Relaxed structures: C

Biaxial strain was applied to pure C in the (110) plane. Positive strain is tensile. The atoms and the rest of the lattice relaxed, so that the only stress is the imposed one.

C (Fd-3m), relaxed in MS0 (VASP):
{"group": "Fd-3m", "origin": 2, "cell": {"a": 3.556}, "sites": [["C", "8b", 0.125, 0.125, 0.625]]}

C (Fd-3m), relaxed in CAM-B3LYP (VASP):
{"group": "Fd-3m", "origin": 2, "cell": {"a": 3.553}, "sites": [["C", "8a", 0.125, 0.125, 0.125]]}

C (Fd-3m), -2.4% biaxial strain in the (110) plane, relaxed in r2SCAN (VASP):
{"group": "Imma", "cell": {"a": 2.459, "b": 2.529, "c": 3.478}, "sites": [["C", "4e", 0, 0.25, 0.3755]]}

C (Fd-3m), -2.4% biaxial strain in the (110) plane, relaxed in PBEsol (Quantum ESPRESSO):
{"group": "Imma", "cell": {"a": 2.453, "b": 2.523, "c": 3.468}, "sites": [["C", "4e", 0, 0.25, 0.3757]]}

C (Fd-3m), -2.4% biaxial strain in the (110) plane, relaxed in LDA (GPAW):
{"group": "Imma", "cell": {"a": 2.438, "b": 2.508, "c": 3.448}, "sites": [["C", "4e", 0, 0.25, 0.3757]]}

C (Fd-3m), -2.4% biaxial strain in the (110) plane, relaxed in MS0 (VASP):
{"group": "Imma", "cell": {"a": 2.454, "b": 2.523, "c": 3.471}, "sites": [["C", "4e", 0, 0.25, 0.3755]]}

C (Fd-3m), -2.4% biaxial strain in the (110) plane, relaxed in CAM-B3LYP (VASP):
{"group": "Imma", "cell": {"a": 2.452, "b": 2.521, "c": 3.467}, "sites": [["C", "4e", 0, 0.25, 0.3756]]}

C (Fd-3m), -1.2% biaxial strain in the (110) plane, relaxed in r2SCAN (VASP):
{"group": "Imma", "cell": {"a": 2.489, "b": 2.524, "c": 3.521}, "sites": [["C", "4e", 0, 0.25, 0.3752]]}

C (Fd-3m), -1.2% biaxial strain in the (110) plane, relaxed in PBEsol (Quantum ESPRESSO):
{"group": "Imma", "cell": {"a": 2.483, "b": 2.518, "c": 3.511}, "sites": [["C", "4e", 0, 0.25, 0.3753]]}

C (Fd-3m), -1.2% biaxial strain in the (110) plane, relaxed in LDA (GPAW):
{"group": "Imma", "cell": {"a": 2.468, "b": 2.503, "c": 3.49}, "sites": [["C", "4e", 0, 0.25, 0.3753]]}

C (Fd-3m), -1.2% biaxial strain in the (110) plane, relaxed in MS0 (VASP):
{"group": "Imma", "cell": {"a": 2.484, "b": 2.519, "c": 3.513}, "sites": [["C", "4e", 0, 0.25, 0.3752]]}

C (Fd-3m), -1.2% biaxial strain in the (110) plane, relaxed in CAM-B3LYP (VASP):
{"group": "Imma", "cell": {"a": 2.482, "b": 2.516, "c": 3.51}, "sites": [["C", "4e", 0, 0.25, 0.3752]]}

C (Fd-3m), +1.2% biaxial strain in the (110) plane, relaxed in r2SCAN (VASP):
{"group": "Imma", "cell": {"a": 2.516, "b": 2.55, "c": 3.606}, "sites": [["C", "4e", 0, 0.25, 0.3751]]}

C (Fd-3m), +1.2% biaxial strain in the (110) plane, relaxed in PBEsol (Quantum ESPRESSO):
{"group": "Imma", "cell": {"a": 2.509, "b": 2.543, "c": 3.596}, "sites": [["C", "4e", 0, 0.25, 0.3751]]}

C (Fd-3m), +1.2% biaxial strain in the (110) plane, relaxed in LDA (GPAW):
{"group": "Imma", "cell": {"a": 2.494, "b": 2.528, "c": 3.575}, "sites": [["C", "4e", 0, 0.25, 0.3751]]}

C (Fd-3m), +1.2% biaxial strain in the (110) plane, relaxed in MS0 (VASP):
{"group": "Imma", "cell": {"a": 2.511, "b": 2.545, "c": 3.599}, "sites": [["C", "4e", 0, 0.25, 0.3751]]}

C (Fd-3m), +1.2% biaxial strain in the (110) plane, relaxed in CAM-B3LYP (VASP):
{"group": "Imma", "cell": {"a": 2.509, "b": 2.542, "c": 3.595}, "sites": [["C", "4e", 0, 0.25, 0.3751]]}

C (Fd-3m), +2.4% biaxial strain in the (110) plane, relaxed in r2SCAN (VASP):
{"group": "Imma", "cell": {"a": 2.513, "b": 2.58, "c": 3.649}, "sites": [["C", "4e", 0, 0.25, 0.375]]}

C (Fd-3m), +2.4% biaxial strain in the (110) plane, relaxed in PBEsol (Quantum ESPRESSO):
{"group": "Imma", "cell": {"a": 2.506, "b": 2.573, "c": 3.639}, "sites": [["C", "4e", 0, 0.25, 0.3752]]}

C (Fd-3m), +2.4% biaxial strain in the (110) plane, relaxed in LDA (GPAW):
{"group": "Imma", "cell": {"a": 2.49, "b": 2.558, "c": 3.617}, "sites": [["C", "4e", 0, 0.25, 0.3752]]}

C (Fd-3m), +2.4% biaxial strain in the (110) plane, relaxed in MS0 (VASP):
{"group": "Imma", "cell": {"a": 2.508, "b": 2.575, "c": 3.641}, "sites": [["C", "4e", 0, 0.25, 0.375]]}

C (Fd-3m), +2.4% biaxial strain in the (110) plane, relaxed in CAM-B3LYP (VASP):
{"group": "Imma", "cell": {"a": 2.506, "b": 2.572, "c": 3.638}, "sites": [["C", "4e", 0, 0.25, 0.3751]]}

C (Fd-3m), +2.4% biaxial strain in the (110) plane, other dimensions held, relaxed in r2SCAN (VASP):
{"group": "Imma", "cell": {"a": 2.52, "b": 2.58, "c": 3.649}, "sites": [["C", "4e", 0, 0.25, 0.375]]}

C (Fd-3m), +2.4% biaxial strain in the (110) plane, other dimensions held, relaxed in PBEsol (Quantum ESPRESSO):
{"group": "Imma", "cell": {"a": 2.513, "b": 2.573, "c": 3.639}, "sites": [["C", "4e", 0, 0.25, 0.3751]]}

C (Fd-3m), +2.4% biaxial strain in the (110) plane, other dimensions held, relaxed in LDA (GPAW):
{"group": "Imma", "cell": {"a": 2.498, "b": 2.558, "c": 3.617}, "sites": [["C", "4e", 0, 0.25, 0.3751]]}

C (Fd-3m), +2.4% biaxial strain in the (110) plane, other dimensions held, relaxed in MS0 (VASP):
{"group": "Imma", "cell": {"a": 2.515, "b": 2.575, "c": 3.641}, "sites": [["C", "4e", 0, 0.25, 0.375]]}

C (Fd-3m), +2.4% biaxial strain in the (110) plane, other dimensions held, relaxed in CAM-B3LYP (VASP):
{"group": "Imma", "cell": {"a": 2.512, "b": 2.572, "c": 3.638}, "sites": [["C", "4e", 0, 0.25, 0.3751]]}
